Relaxed structures: Al4As3Sb

Biaxial strain was applied to Al4As3Sb in the (10-10) plane. Positive strain is tensile. Indices refer to the conventional cell of the ordered crystal (R3m). The atoms and the rest of the lattice relaxed, so that the only stress is the imposed one.

Al4As3Sb (R3m), relaxed in PBEsol (Quantum ESPRESSO):
{"group": "R3m", "cell": {"a": 4.1, "c": 40.199}, "sites": [["Al", "3a", 0, 0, 0.0013], ["Al", "3a", 0, 0, 0.254], ["Al", "3a", 0, 0, 0.4958], ["Al", "3a", 0, 0, 0.7487], ["As", "3a", 0, 0, 0.4346], ["As", "3a", 0, 0, 0.6874], ["As", "3a", 0, 0, 0.94], ["Sb", "3a", 0, 0, 0.1881]]}

Al4As3Sb (R3m), +1.2% biaxial strain in the (10-10) plane, relaxed in PBEsol (Quantum ESPRESSO):
{"group": "Cm", "cell": {"a": 7.046, "b": 4.149, "c": 13.776, "beta": 100.18}, "sites": [["Al", "2a", 0.0031, 0.5, 0.5129], ["Al", "2a", 0.2454, 0.5, 0.2384], ["Al", "2a", 0.251, 0, 0.7543], ["Al", "2a", 0.4982, 0.5, 0.9964], ["As", "2a", 0.0605, 0, 0.1795], ["As", "2a", 0.0662, 0.5, 0.6956], ["As", "2a", 0.3132, 0, 0.9374], ["Sb", "2a", 0.3125, 0.5, 0.4355]]}

Al4As3Sb (R3m), +2.4% biaxial strain in the (10-10) plane, relaxed in PBEsol (Quantum ESPRESSO):
{"group": "Cm", "cell": {"a": 6.993, "b": 4.199, "c": 13.946, "beta": 100.33}, "sites": [["Al", "2a", 0.0023, 0, 0.0033], ["Al", "2a", 0.2493, 0.5, 0.2454], ["Al", "2a", 0.2551, 0, 0.7612], ["Al", "2a", 0.498, 0, 0.487], ["As", "2a", 0.1862, 0.5, 0.0629], ["As", "2a", 0.4331, 0, 0.3048], ["As", "2a", 0.439, 0.5, 0.8208], ["Sb", "2a", 0.187, 0, 0.5646]]}

Al4As3Sb (R3m), +3.6% biaxial strain in the (10-10) plane, relaxed in PBEsol (Quantum ESPRESSO):
{"group": "Cm", "cell": {"a": 6.942, "b": 4.248, "c": 14.115, "beta": 100.49}, "sites": [["Al", "2a", 0.0028, 0, 0.003], ["Al", "2a", 0.2497, 0.5, 0.2452], ["Al", "2a", 0.2555, 0, 0.7608], ["Al", "2a", 0.499, 0, 0.4868], ["As", "2a", 0.1857, 0.5, 0.0633], ["As", "2a", 0.4325, 0, 0.3052], ["As", "2a", 0.4385, 0.5, 0.8211], ["Sb", "2a", 0.1863, 0, 0.5645]]}

Al4As3Sb (R3m), +3.6% biaxial strain in the (10-10) plane, other dimensions held, relaxed in PBEsol (Quantum ESPRESSO):
{"group": "Cm", "cell": {"a": 7.102, "b": 4.248, "c": 14.082, "beta": 99.68}, "sites": [["Al", "2a", 0.0022, 0.5, 0.5127], ["Al", "2a", 0.2445, 0.5, 0.2389], ["Al", "2a", 0.2507, 0, 0.7545], ["Al", "2a", 0.4976, 0.5, 0.9967], ["As", "2a", 0.0605, 0, 0.1792], ["As", "2a", 0.0669, 0.5, 0.6949], ["As", "2a", 0.3136, 0, 0.937], ["Sb", "2a", 0.314, 0.5, 0.4361]]}
